Relaxed structures from a DFT study of S on O's site in Y2O3 (Ia-3)

They can include metastable forms and reference structures, such as a clean host or a free molecule. Learned potentials proposed many of the starting structures, and made any amorphous part.

A periodic cell (O95SY64), relaxed in r2SCAN:
160
Lattice="-10.6087 -10.6087 0 -10.6087 0 -10.6087 0 -10.6087 -10.6087" pbc="T T T"
O -12.095 -11.976 -20.209
O -14.883 -14.413 -19.839
O -17.301 -16.963 -19.728
Y -13.619 -15.908 -18.568
Y -12.956 -10.614 -18.611
Y -15.93 -13.254 -18.231
Y -10.585 -7.987 -18.226
O -9.173 -9.601 -17.526
O -16.844 -19.798 -17.371
O -17.291 -14.866 -17.41
O -11.726 -12.18 -17.367
O -14.56 -11.649 -17.416
O -14.89 -17.407 -17.295
O -19.658 -17.279 -17.033
O -14.429 -14.531 -16.969
O -12.111 -9.293 -17.017
Y -18.356 -18.825 -16.115
Y -10.6 -10.781 -16.116
Y -13.266 -18.221 -15.919
Y -15.892 -15.888 -15.909
Y -10.614 -15.902 -15.921
Y -18.569 -13.61 -15.916
Y -13.291 -12.929 -15.92
Y -10.568 -5.37 -15.858
O -14.411 -19.851 -14.877
O -17.354 -17.277 -14.898
O -12.108 -14.534 -14.877
O -9.093 -11.986 -14.884
O -14.417 -9.238 -14.863
S -9.757 -8.826 -14.685
O -11.646 -17.406 -14.548
O -16.955 -14.421 -14.532
O -14.869 -12.101 -14.537
O -11.973 -11.664 -14.487
O -6.67 -9.565 -14.473
O -14.521 -16.958 -14.421
O -19.82 -14.878 -14.408
O -9.23 -14.865 -14.425
O -11.731 -6.712 -14.406
Y -15.903 -18.575 -13.62
Y -10.607 -13.251 -13.619
Y -18.215 -15.932 -13.261
Y -12.906 -15.915 -13.266
Y -13.569 -10.606 -13.28
Y -8.285 -10.605 -13.252
Y -2.987 -10.614 -13.264
Y -12.956 -5.247 -13.255
Y -10.606 -18.567 -12.931
Y -15.9 -13.271 -12.922
Y -5.319 -13.251 -12.917
Y -10.726 -7.812 -12.636
O -11.98 -20.175 -12.115
O -9.231 -16.96 -12.115
O -14.525 -14.882 -12.102
O -17.282 -11.667 -12.12
O -6.692 -11.634 -12.108
O -11.644 -14.412 -11.995
O -20.16 -12.105 -11.997
O -9.569 -12.081 -12
O -12.03 -9.547 -12.03
O -14.876 -9.126 -11.994
O -4.258 -9.113 -12
O -6.35 -6.816 -11.994
O -9.233 -6.268 -12.014
O -11.664 -3.771 -11.976
O -12.098 -17.291 -11.663
O -17.392 -14.553 -11.659
O -6.82 -14.524 -11.656
O -14.393 -11.996 -11.673
O -3.828 -11.971 -11.652
O -9.136 -9.206 -11.612
O -12.195 -6.587 -11.53
Y -7.96 -18.224 -10.619
Y -15.896 -15.928 -10.61
Y -10.605 -15.916 -10.621
Y -5.324 -15.898 -10.608
Y -13.253 -13.618 -10.606
Y -18.552 -12.931 -10.631
Y -7.971 -12.906 -10.613
Y -15.899 -10.629 -10.638
Y -10.619 -10.615 -10.594
Y -5.314 -10.59 -10.618
Y -13.309 -8.313 -10.57
Y -2.645 -8.3 -10.625
Y -7.95 -7.595 -10.585
Y -10.616 -5.236 -10.559
Y -13.283 -2.975 -10.607
O -9.128 -14.52 -9.581
O -12.106 -11.999 -9.555
O -17.389 -9.242 -9.606
O -6.797 -9.222 -9.56
O -14.448 -6.675 -9.559
O -3.796 -6.694 -9.557
O -9.101 -3.921 -9.552
O -9.575 -17.407 -9.253
O -16.923 -12.141 -9.263
O -1.045 -9.114 -9.252
O -14.848 -14.449 -9.227
O -6.357 -12.093 -9.243
O -11.657 -9.111 -9.219
O -9.575 -6.782 -9.215
O -11.977 -14.888 -9.112
O -9.236 -11.654 -9.109
O -14.533 -9.584 -9.124
O -3.938 -9.56 -9.139
O -6.671 -6.344 -9.104
O -12.004 -4.232 -9.1
O -9.214 -1.063 -9.141
Y -10.611 -13.271 -8.289
Y -15.897 -7.957 -8.343
Y -5.293 -7.956 -8.289
Y -10.604 -2.656 -8.333
Y -8.304 -15.89 -7.984
Y -18.173 -10.652 -8.006
Y -7.617 -10.602 -7.958
Y -12.912 -10.615 -7.948
Y -8.292 -5.303 -7.944
Y -2.965 -5.336 -7.937
Y -10.612 -7.952 -7.608
Y -5.283 -2.684 -7.618
O -14.517 -11.685 -6.806
O -9.231 -9.559 -6.801
O -11.996 -6.341 -6.803
O -6.668 -4.282 -6.792
O -9.577 -14.434 -6.668
O -11.642 -12.098 -6.683
O -6.348 -9.114 -6.683
O -4.221 -6.831 -6.663
O -1.342 -6.382 -6.75
O -9.558 -3.788 -6.684
O -6.808 -11.984 -6.351
O -6.777 -1.407 -6.363
O -12.103 -9.229 -6.345
O -9.118 -6.674 -6.342
O -3.792 -3.95 -6.346
Y -13.237 -12.932 -5.309
Y -10.605 -10.608 -5.306
Y -5.309 -10.606 -5.303
Y -7.958 -8.299 -5.306
Y -2.599 -7.645 -5.258
Y -5.285 -5.33 -5.304
Y -7.931 -3.01 -5.304
Y -5.278 -0.042 -5.308
O -9.112 -11.988 -4.269
O -6.801 -6.686 -4.265
O -1.464 -3.92 -4.271
O -9.562 -9.118 -3.933
O -6.333 -3.823 -3.927
O -4.243 -1.516 -3.925
O -11.978 -11.651 -3.814
O -6.684 -9.563 -3.816
O -3.941 -6.353 -3.8
Y -10.6 -13.261 -3.002
Y -5.306 -7.959 -2.994
Y -8.295 -10.613 -2.662
Y -7.614 -5.307 -2.658
O -3.964 -4.226 -1.48
O -6.347 -6.79 -1.38
O -9.111 -9.23 -1.059
Y -10.597 -10.605 -0.011

A periodic cell (O95SY64, charge +2), relaxed in r2SCAN:
160
Lattice="-10.6087 -10.6087 0 -10.6087 0 -10.6087 0 -10.6087 -10.6087" pbc="T T T"
O -12.087 -11.993 -20.214
O -14.871 -14.418 -19.86
O -17.277 -16.957 -19.759
Y -13.607 -15.909 -18.564
Y -12.976 -10.64 -18.648
Y -15.918 -13.257 -18.244
Y -10.593 -7.974 -18.243
O -17.278 -14.858 -17.417
O -14.559 -11.659 -17.418
O -16.885 -19.738 -17.337
O -14.887 -17.398 -17.293
O -11.715 -12.162 -17.337
O -9.192 -9.564 -17.32
O -19.622 -17.22 -17.103
O -12.188 -9.305 -17.087
O -14.421 -14.531 -16.975
Y -18.374 -18.756 -16.105
Y -10.713 -10.751 -16.073
Y -13.271 -18.222 -15.914
Y -15.885 -15.874 -15.908
Y -10.62 -15.9 -15.911
Y -18.537 -13.593 -15.916
Y -13.312 -12.938 -15.912
S -10.324 -8.233 -14.985
O -14.464 -19.843 -14.87
O -17.371 -17.245 -14.884
O -12.111 -14.524 -14.869
O -9.137 -11.871 -14.871
O -14.423 -9.253 -14.876
O -11.654 -17.4 -14.546
O -16.955 -14.405 -14.527
O -14.878 -12.105 -14.528
O -11.997 -11.645 -14.458
O -6.834 -9.492 -14.482
O -11.462 -7.043 -14.51
O -14.534 -16.959 -14.415
O -19.83 -14.895 -14.441
O -9.23 -14.821 -14.416
Y -15.92 -18.55 -13.608
Y -10.628 -13.253 -13.601
Y -18.215 -15.9 -13.25
Y -12.918 -15.912 -13.264
Y -13.606 -10.617 -13.257
Y -2.995 -10.612 -13.269
Y -8.238 -10.67 -13.198
Y -12.95 -5.263 -13.21
Y -10.608 -18.566 -12.937
Y -15.912 -13.26 -12.905
Y -5.296 -13.269 -12.924
Y -10.647 -7.912 -12.472
O -11.991 -20.173 -12.126
O -9.228 -16.956 -12.128
O -14.534 -14.872 -12.095
O -17.29 -11.652 -12.096
O -6.678 -11.655 -12.128
O -11.656 -14.405 -11.988
O -20.166 -12.119 -11.989
O -9.553 -12.106 -11.982
O -12.01 -9.593 -12.018
O -14.874 -9.123 -11.985
O -4.277 -9.12 -12.006
O -6.348 -6.791 -11.985
O -9.221 -6.29 -12.012
O -11.658 -3.804 -11.983
O -12.103 -17.289 -11.668
O -6.786 -14.533 -11.657
O -3.821 -11.986 -11.657
O -9.091 -9.244 -11.673
O -17.406 -14.533 -11.641
O -14.412 -11.992 -11.646
O -12.16 -6.631 -11.581
Y -7.957 -18.23 -10.638
Y -15.899 -15.906 -10.604
Y -10.611 -15.925 -10.629
Y -13.266 -13.616 -10.604
Y -18.555 -12.91 -10.608
Y -7.954 -12.936 -10.6
Y -10.622 -10.671 -10.559
Y -15.92 -10.622 -10.612
Y -5.301 -10.601 -10.614
Y -13.318 -8.333 -10.555
Y -2.649 -8.292 -10.634
Y -7.91 -7.582 -10.565
Y -13.264 -2.979 -10.605
Y -10.596 -5.227 -10.543
O -9.133 -14.522 -9.6
O -17.407 -9.232 -9.572
O -6.801 -9.231 -9.569
O -14.423 -6.679 -9.564
O -3.805 -6.686 -9.561
O -12.107 -12.002 -9.546
O -9.101 -3.909 -9.537
O -9.565 -17.417 -9.265
O -6.352 -12.1 -9.25
O -1.04 -9.113 -9.261
O -14.861 -14.433 -9.216
O -16.95 -12.108 -9.221
O -3.945 -9.562 -9.151
O -11.641 -9.121 -9.225
O -9.573 -6.794 -9.224
O -11.978 -14.89 -9.106
O -9.228 -11.668 -9.106
O -14.535 -9.581 -9.105
O -6.678 -6.34 -9.1
O -11.993 -4.236 -9.099
O -9.234 -1.021 -9.104
Y -10.617 -13.268 -8.302
Y -5.306 -7.963 -8.308
Y -15.897 -7.946 -8.334
Y -10.6 -2.65 -8.316
Y -8.254 -15.87 -8.04
Y -18.207 -10.623 -7.969
Y -7.615 -10.607 -7.952
Y -2.98 -5.314 -7.959
Y -12.92 -10.62 -7.927
Y -8.292 -5.298 -7.924
Y -10.611 -7.955 -7.597
Y -5.296 -2.664 -7.606
O -14.533 -11.666 -6.774
O -9.23 -9.565 -6.796
O -11.995 -6.344 -6.796
O -6.679 -4.259 -6.771
O -9.549 -14.401 -6.696
O -11.656 -12.121 -6.673
O -6.344 -9.116 -6.685
O -4.26 -6.817 -6.688
O -1.352 -6.392 -6.741
O -9.561 -3.781 -6.671
O -6.802 -11.985 -6.36
O -12.108 -9.239 -6.335
O -9.117 -6.671 -6.333
O -3.797 -3.945 -6.348
O -6.796 -1.378 -6.347
Y -10.519 -15.862 -5.394
Y -2.718 -7.697 -5.393
Y -13.252 -12.943 -5.299
Y -10.602 -10.618 -5.3
Y -5.32 -10.622 -5.306
Y -7.954 -8.299 -5.303
Y -5.291 -5.302 -5.299
Y -7.953 -2.978 -5.298
Y -5.306 -0.023 -5.303
O -9.112 -12 -4.261
O -6.767 -6.68 -4.264
O -1.47 -4.024 -4.267
O -9.564 -9.123 -3.935
O -6.338 -3.808 -3.928
O -4.265 -1.502 -3.928
O -11.988 -11.694 -3.808
O -6.68 -9.562 -3.81
O -3.823 -6.389 -3.838
Y -10.591 -13.272 -2.997
Y -5.297 -7.966 -3
Y -8.297 -10.613 -2.659
Y -7.613 -5.302 -2.662
O -3.915 -4.262 -1.52
O -6.334 -6.79 -1.398
O -9.113 -9.234 -1.063
Y -10.605 -10.601 -0.025
Y -5.304 -5.309 -0.011

A periodic cell (O95SY64, charge +4), relaxed in r2SCAN:
160
Lattice="-10.6087 -10.6087 0 -10.6087 0 -10.6087 0 -10.6087 -10.6087" pbc="T T T"
O -12.125 -11.983 -20.154
O -14.884 -14.436 -19.84
O -17.278 -16.961 -19.722
Y -13.612 -15.913 -18.562
Y -12.98 -10.604 -18.605
Y -15.941 -13.27 -18.235
Y -10.627 -7.927 -18.225
O -17.291 -14.872 -17.397
O -14.558 -11.669 -17.409
O -16.901 -19.717 -17.319
O -14.893 -17.388 -17.292
O -11.714 -12.169 -17.282
O -9.179 -9.517 -17.297
O -14.416 -14.533 -16.953
O -19.724 -17.294 -16.945
O -12.068 -9.291 -16.936
Y -10.572 -10.741 -16.227
Y -18.368 -18.807 -16.071
Y -13.357 -12.978 -15.958
Y -13.284 -18.228 -15.917
Y -15.91 -15.893 -15.899
Y -10.637 -15.905 -15.929
Y -18.581 -13.594 -15.911
O -14.488 -19.834 -14.865
O -17.397 -17.263 -14.876
O -14.487 -9.226 -14.907
O -12.084 -14.419 -14.822
O -9.212 -11.905 -14.833
O -11.574 -6.843 -14.561
O -11.679 -17.369 -14.545
O -16.962 -14.401 -14.528
O -14.884 -12.125 -14.55
O -6.879 -9.518 -14.457
O -14.551 -16.956 -14.406
O -19.856 -14.875 -14.421
O -9.224 -14.864 -14.411
O -11.981 -11.406 -14.286
Y -15.927 -18.548 -13.586
Y -10.52 -13.396 -13.506
S -10.985 -10.428 -13.454
Y -18.212 -15.865 -13.268
Y -13.97 -10.607 -13.273
Y -3.001 -10.604 -13.26
Y -12.94 -5.272 -13.283
Y -12.937 -15.912 -13.25
Y -8.172 -10.774 -13.158
Y -10.623 -18.553 -12.927
Y -15.958 -13.29 -12.885
Y -5.26 -13.298 -12.929
Y -10.592 -7.676 -12.855
O -11.982 -9.652 -12.436
O -12.005 -20.158 -12.099
O -9.24 -16.941 -12.095
O -14.551 -14.864 -12.092
O -6.618 -11.699 -12.084
O -17.296 -11.632 -12.094
O -9.22 -6.262 -12.075
O -11.656 -14.431 -11.964
O -20.193 -12.098 -11.969
O -14.866 -9.092 -11.975
O -4.286 -9.111 -11.987
O -6.375 -6.778 -11.993
O -11.667 -3.832 -11.984
O -9.403 -12.287 -11.878
O -9.195 -9.226 -11.875
O -12.12 -17.281 -11.654
O -6.754 -14.569 -11.653
O -3.796 -11.993 -11.658
O -12.086 -6.73 -11.663
O -17.426 -14.514 -11.641
O -14.469 -11.986 -11.629
Y -7.97 -18.226 -10.613
Y -10.623 -15.94 -10.582
Y -13.277 -13.617 -10.599
Y -18.591 -12.902 -10.608
Y -15.961 -10.615 -10.565
Y -5.276 -10.613 -10.594
Y -0.025 -10.589 -10.612
Y -13.314 -8.275 -10.551
Y -2.668 -8.28 -10.616
Y -7.944 -7.595 -10.611
Y -15.909 -5.322 -10.616
Y -5.317 -5.299 -10.599
Y -10.611 -5.249 -10.563
Y -13.273 -2.993 -10.606
Y -7.867 -13.033 -10.52
Y -10.497 -10.724 -10.52
O -12.063 -11.986 -9.621
O -6.849 -9.241 -9.619
O -14.384 -6.698 -9.571
O -3.839 -6.674 -9.566
O -9.133 -3.91 -9.552
O -9.115 -14.572 -9.531
O -17.414 -9.229 -9.546
O -11.619 -9.143 -9.355
O -9.577 -6.8 -9.254
O -9.565 -17.424 -9.214
O -14.886 -14.413 -9.226
O -16.983 -12.09 -9.214
O -6.321 -12.081 -9.207
O -1.072 -9.109 -9.208
O -12.006 -14.871 -9.104
O -9.221 -11.677 -9.087
O -14.526 -9.553 -9.131
O -3.952 -9.552 -9.108
O -6.716 -6.356 -9.129
O -11.998 -4.262 -9.11
O -9.264 -1.011 -9.056
Y -10.62 -13.302 -8.281
Y -15.899 -7.94 -8.318
Y -5.325 -7.944 -8.306
Y -10.622 -2.67 -8.323
Y -8.286 -15.92 -7.952
Y -18.21 -10.622 -7.969
Y -12.921 -10.625 -7.972
Y -7.621 -10.595 -7.954
Y -3.014 -5.31 -7.955
Y -8.312 -5.304 -7.949
Y -10.623 -7.95 -7.631
Y -5.314 -2.663 -7.612
O -14.558 -11.64 -6.809
O -9.255 -9.551 -6.819
O -1.392 -6.372 -6.796
O -12.005 -6.34 -6.798
O -6.707 -4.255 -6.783
O -9.566 -14.426 -6.68
O -11.677 -12.108 -6.707
O -6.377 -9.11 -6.702
O -4.266 -6.816 -6.682
O -9.579 -3.779 -6.67
O -6.823 -11.985 -6.361
O -12.132 -9.227 -6.399
O -9.152 -6.668 -6.354
O -3.829 -3.925 -6.352
O -6.834 -1.366 -6.326
Y -5.368 -10.596 -5.364
Y -10.613 -15.881 -5.329
Y -13.27 -12.918 -5.312
Y -10.624 -10.608 -5.316
Y -7.989 -8.291 -5.307
Y -2.663 -7.633 -5.319
Y -5.305 -5.303 -5.314
Y -7.948 -3.007 -5.316
Y -5.298 -0.028 -5.305
O -9.136 -11.983 -4.259
O -6.805 -6.675 -4.266
O -1.514 -3.939 -4.264
O -9.589 -9.111 -3.938
O -6.358 -3.805 -3.929
O -4.279 -1.489 -3.935
O -12.004 -11.652 -3.826
O -6.687 -9.567 -3.818
O -3.902 -6.359 -3.832
Y -10.622 -13.25 -2.991
Y -5.348 -7.916 -3.027
Y -8.319 -10.598 -2.655
Y -7.606 -5.315 -2.641
O -3.91 -4.287 -1.496
O -6.351 -6.812 -1.382
O -9.135 -9.222 -1.044

A periodic cell (O95SY64, charge -2), relaxed in r2SCAN:
160
Lattice="-10.6087 -10.6087 0 -10.6087 0 -10.6087 0 -10.6087 -10.6087" pbc="T T T"
O -12.085 -11.966 -20.202
O -17.322 -16.853 -19.924
O -14.865 -14.387 -19.862
Y -13.592 -15.9 -18.571
Y -12.947 -10.61 -18.597
Y -15.917 -13.234 -18.239
Y -10.596 -7.973 -18.206
O -9.193 -9.613 -17.54
O -16.791 -19.918 -17.373
O -17.307 -14.721 -17.436
O -14.548 -11.629 -17.4
O -14.726 -17.421 -17.316
O -11.715 -12.172 -17.349
O -19.839 -17.279 -16.964
O -14.436 -14.534 -17.004
O -12.127 -9.282 -17.002
Y -18.284 -18.723 -16.218
Y -10.6 -10.74 -16.078
Y -16.009 -16.01 -16.044
Y -13.244 -18.223 -15.909
Y -10.605 -15.897 -15.915
Y -18.565 -13.591 -15.913
Y -13.306 -12.949 -15.921
Y -10.595 -5.348 -15.852
O -14.388 -19.86 -14.867
O -12.103 -14.533 -14.877
O -9.099 -11.982 -14.874
O -14.413 -9.235 -14.853
O -17.377 -17.297 -14.774
S -9.693 -8.79 -14.69
O -11.623 -17.387 -14.539
O -16.985 -14.434 -14.54
O -14.877 -12.097 -14.538
O -11.985 -11.669 -14.466
O -14.522 -16.988 -14.433
O -19.84 -14.863 -14.386
O -9.229 -14.854 -14.421
O -6.627 -9.589 -14.444
O -11.753 -6.715 -14.398
Y -15.904 -18.572 -13.601
Y -10.611 -13.247 -13.606
Y -18.223 -15.929 -13.255
Y -12.928 -15.918 -13.278
Y -13.58 -10.608 -13.263
Y -8.273 -10.583 -13.262
Y -2.98 -10.604 -13.26
Y -12.951 -5.244 -13.243
Y -10.603 -18.552 -12.922
Y -15.911 -13.285 -12.94
Y -5.315 -13.23 -12.923
Y -10.742 -7.831 -12.642
O -11.975 -20.167 -12.107
O -9.229 -16.943 -12.122
O -14.531 -14.882 -12.095
O -17.28 -11.662 -12.121
O -6.687 -11.622 -12.1
O -11.651 -14.41 -11.99
O -20.16 -12.093 -11.99
O -9.567 -12.079 -11.991
O -12.045 -9.553 -12.011
O -14.884 -9.116 -11.989
O -4.244 -9.109 -11.98
O -9.245 -6.278 -12.006
O -11.65 -3.768 -11.967
O -6.342 -6.817 -11.948
O -12.103 -17.286 -11.661
O -6.809 -14.501 -11.689
O -14.4 -11.998 -11.668
O -17.388 -14.546 -11.643
O -3.822 -11.954 -11.64
O -9.143 -9.207 -11.598
O -12.201 -6.584 -11.518
Y -7.951 -18.2 -10.629
Y -10.58 -15.908 -10.59
Y -13.251 -13.613 -10.603
Y -18.544 -12.919 -10.628
Y -7.97 -12.919 -10.599
Y -21.194 -10.588 -10.607
Y -15.895 -10.601 -10.603
Y -10.621 -10.618 -10.583
Y -5.316 -10.583 -10.615
Y -2.64 -8.291 -10.614
Y -7.957 -7.592 -10.582
Y -5.293 -5.31 -10.603
Y -10.615 -5.239 -10.559
Y -13.271 -2.958 -10.608
Y -13.345 -8.303 -10.528
O -9.117 -14.524 -9.583
O -17.404 -9.216 -9.608
O -6.797 -9.211 -9.552
O -3.801 -6.689 -9.55
O -14.465 -6.645 -9.557
O -9.092 -3.916 -9.553
O -12.098 -12.005 -9.547
O -16.925 -12.135 -9.255
O -9.579 -17.43 -9.243
O -14.851 -14.441 -9.223
O -6.354 -12.074 -9.242
O -11.655 -9.104 -9.209
O -1.057 -9.116 -9.246
O -9.572 -6.775 -9.206
O -11.98 -14.889 -9.103
O -9.231 -11.652 -9.097
O -14.532 -9.599 -9.112
O -3.94 -9.559 -9.121
O -6.673 -6.338 -9.09
O -11.984 -4.211 -9.102
O -9.209 -1.062 -9.148
Y -10.577 -13.303 -8.275
Y -5.294 -7.951 -8.286
Y -10.592 -2.641 -8.326
Y -16.038 -7.815 -8.245
Y -18.164 -10.631 -7.992
Y -7.613 -10.597 -7.953
Y -8.2 -16.025 -7.872
Y -12.922 -10.613 -7.948
Y -8.292 -5.299 -7.941
Y -2.975 -5.329 -7.934
Y -10.607 -7.947 -7.604
Y -5.282 -2.674 -7.612
O -14.503 -11.706 -6.797
O -9.222 -9.55 -6.798
O -11.941 -6.319 -6.81
O -6.667 -4.283 -6.794
O -11.626 -12.101 -6.674
O -6.343 -9.098 -6.678
O -4.244 -6.824 -6.657
O -1.401 -6.37 -6.739
O -9.553 -3.785 -6.685
O -9.579 -14.437 -6.636
O -6.777 -1.434 -6.357
O -6.809 -11.934 -6.334
O -12.083 -9.233 -6.343
O -9.101 -6.668 -6.335
O -3.792 -3.948 -6.34
Y -13.231 -12.927 -5.305
Y -10.6 -10.606 -5.308
Y -5.304 -10.598 -5.301
Y -7.954 -8.294 -5.303
Y -2.609 -7.632 -5.253
Y -5.288 -5.318 -5.3
Y -7.936 -3.001 -5.304
Y -5.283 -0.046 -5.293
O -9.111 -11.971 -4.255
O -6.801 -6.676 -4.28
O -1.491 -3.902 -4.236
O -9.562 -9.105 -3.932
O -6.333 -3.806 -3.934
O -4.214 -1.525 -3.913
O -11.969 -11.636 -3.81
O -6.684 -9.556 -3.813
O -3.946 -6.338 -3.793
Y -10.599 -13.252 -2.994
Y -5.304 -7.954 -3
Y -8.293 -10.603 -2.654
Y -7.607 -5.294 -2.663
O -3.94 -4.184 -1.513
O -6.338 -6.776 -1.435
O -9.114 -9.223 -1.068
Y -5.298 -5.275 -0.042

A periodic cell (O95SY64, charge -1, atomic moments summing to 0.6 μB), relaxed in r2SCAN:
160
Lattice="-10.6087 -10.6087 0 -10.6087 0 -10.6087 0 -10.6087 -10.6087" pbc="T T T"
O -12.087 -11.976 -20.196
O -17.307 -16.903 -19.85
O -14.87 -14.405 -19.844
Y -13.602 -15.908 -18.56
Y -12.948 -10.617 -18.595
Y -15.918 -13.247 -18.228
Y -10.594 -7.981 -18.205
O -9.178 -9.603 -17.53
O -16.806 -19.893 -17.366
O -17.3 -14.783 -17.423
O -14.549 -11.645 -17.399
O -14.784 -17.422 -17.302
O -11.714 -12.179 -17.347
O -19.775 -17.276 -16.991
O -14.436 -14.542 -16.973
O -12.119 -9.291 -16.999
Y -18.303 -18.762 -16.181
Y -10.597 -10.757 -16.082
Y -15.965 -15.97 -15.986
Y -13.25 -18.228 -15.906
Y -10.607 -15.905 -15.911
Y -18.564 -13.606 -15.904
Y -13.295 -12.945 -15.913
Y -15.912 -10.607 -15.903
Y -10.584 -5.366 -15.848
O -14.394 -19.861 -14.861
O -12.103 -14.538 -14.867
O -9.094 -11.986 -14.871
O -17.367 -17.294 -14.809
O -14.414 -9.242 -14.849
S -9.701 -8.793 -14.69
O -11.633 -17.4 -14.534
O -16.962 -14.44 -14.534
O -14.869 -12.104 -14.529
O -11.979 -11.668 -14.466
O -6.643 -9.578 -14.458
O -14.526 -16.972 -14.427
O -19.829 -14.874 -14.388
O -9.229 -14.864 -14.414
O -11.747 -6.721 -14.394
Y -15.9 -18.579 -13.6
Y -10.606 -13.252 -13.605
Y -12.918 -15.922 -13.265
Y -13.576 -10.611 -13.261
Y -8.276 -10.592 -13.254
Y -2.979 -10.614 -13.255
Y -18.22 -15.94 -13.249
Y -12.952 -5.252 -13.24
Y -10.604 -18.566 -12.919
Y -15.905 -13.284 -12.925
Y -5.315 -13.245 -12.913
Y -10.735 -7.831 -12.637
O -11.974 -20.177 -12.102
O -9.228 -16.957 -12.112
O -14.526 -14.885 -12.091
O -17.279 -11.667 -12.112
O -6.688 -11.631 -12.097
O -11.644 -14.416 -11.984
O -20.157 -12.104 -11.984
O -9.566 -12.084 -11.987
O -12.039 -9.556 -12.012
O -14.882 -9.125 -11.981
O -4.249 -9.119 -11.98
O -6.345 -6.823 -11.958
O -9.242 -6.281 -12.002
O -11.656 -3.775 -11.962
O -12.099 -17.294 -11.653
O -6.813 -14.516 -11.668
O -14.396 -12.002 -11.659
O -17.387 -14.555 -11.646
O -3.823 -11.968 -11.637
O -9.14 -9.212 -11.597
O -12.198 -6.591 -11.516
Y -7.951 -18.217 -10.622
Y -10.59 -15.918 -10.596
Y -5.307 -15.894 -10.628
Y -13.251 -13.622 -10.595
Y -18.545 -12.932 -10.623
Y -7.969 -12.92 -10.598
Y -21.196 -10.601 -10.604
Y -15.896 -10.617 -10.61
Y -10.62 -10.621 -10.58
Y -5.313 -10.593 -10.607
Y -2.642 -8.303 -10.611
Y -7.955 -7.599 -10.575
Y -5.288 -5.32 -10.598
Y -10.615 -5.244 -10.551
Y -13.274 -2.969 -10.599
Y -13.329 -8.309 -10.54
O -9.112 -14.536 -9.563
O -17.402 -9.234 -9.596
O -12.103 -12.007 -9.542
O -6.796 -9.222 -9.548
O -14.458 -6.663 -9.548
O -3.797 -6.697 -9.547
O -9.094 -3.925 -9.546
O -16.922 -12.144 -9.252
O -9.572 -17.429 -9.243
O -14.849 -14.451 -9.218
O -6.355 -12.091 -9.235
O -11.658 -9.112 -9.205
O -1.05 -9.121 -9.241
O -9.574 -6.785 -9.201
O -11.976 -14.895 -9.099
O -9.232 -11.661 -9.096
O -14.541 -9.579 -9.101
O -3.938 -9.567 -9.12
O -6.671 -6.347 -9.09
O -11.992 -4.227 -9.092
O -9.209 -1.071 -9.137
Y -10.592 -13.294 -8.273
Y -5.293 -7.959 -8.28
Y -15.977 -7.883 -8.278
Y -10.596 -2.655 -8.321
Y -18.165 -10.653 -7.987
Y -8.249 -15.966 -7.921
Y -12.92 -10.619 -7.94
Y -7.612 -10.605 -7.948
Y -8.291 -5.308 -7.936
Y -2.972 -5.337 -7.928
Y -10.607 -7.956 -7.596
Y -5.281 -2.688 -7.606
O -14.506 -11.706 -6.795
O -9.224 -9.562 -6.793
O -11.962 -6.335 -6.8
O -6.667 -4.291 -6.785
O -11.631 -12.105 -6.67
O -6.344 -9.112 -6.672
O -4.236 -6.833 -6.652
O -1.38 -6.38 -6.736
O -9.554 -3.794 -6.678
O -9.574 -14.44 -6.642
O -6.776 -1.435 -6.351
O -6.805 -11.964 -6.335
O -12.091 -9.238 -6.338
O -9.106 -6.676 -6.33
O -3.791 -3.955 -6.335
Y -13.233 -12.937 -5.299
Y -10.602 -10.61 -5.3
Y -7.954 -8.303 -5.298
Y -5.286 -5.328 -5.294
Y -7.933 -3.012 -5.297
Y -5.279 -0.054 -5.292
Y -2.607 -7.642 -5.249
O -9.11 -11.985 -4.254
O -6.8 -6.687 -4.266
O -1.477 -3.916 -4.242
O -9.56 -9.116 -3.925
O -6.333 -3.819 -3.922
O -4.223 -1.529 -3.909
O -11.97 -11.65 -3.805
O -6.683 -9.566 -3.808
O -3.944 -6.349 -3.787
Y -10.597 -13.262 -2.987
Y -5.304 -7.962 -2.991
Y -8.293 -10.614 -2.65
Y -7.608 -5.306 -2.655
O -3.948 -4.207 -1.491
O -6.34 -6.787 -1.407
O -9.111 -9.232 -1.058
